Relaxed structures: RuNbO4

In RuNbO4, a fraction x of the Nb atoms was replaced by Ta. Every composition used one cell of 12 atoms with 2 of these sites, and the atoms and the lattice relaxed.

RuNbO4 (Cmmm), relaxed in PBEsol (VASP):
{"group": "Cmmm", "cell": {"a": 6.493, "b": 6.593, "c": 3.092}, "sites": [["Nb", "2a", 0, 0, 0], ["O", "4g", 0.1931, 0.5, 0], ["O", "4j", 0, 0.1955, 0.5], ["Ru", "2c", 0, 0.5, 0.5]]}

RuTaO4 (Cmmm), relaxed in PBEsol (VASP):
{"group": "Cmmm", "cell": {"a": 6.484, "b": 6.596, "c": 3.111}, "sites": [["O", "4g", 0.1937, 0.5, 0], ["O", "4j", 0, 0.1934, 0.5], ["Ru", "2c", 0, 0.5, 0.5], ["Ta", "2a", 0, 0, 0]]}
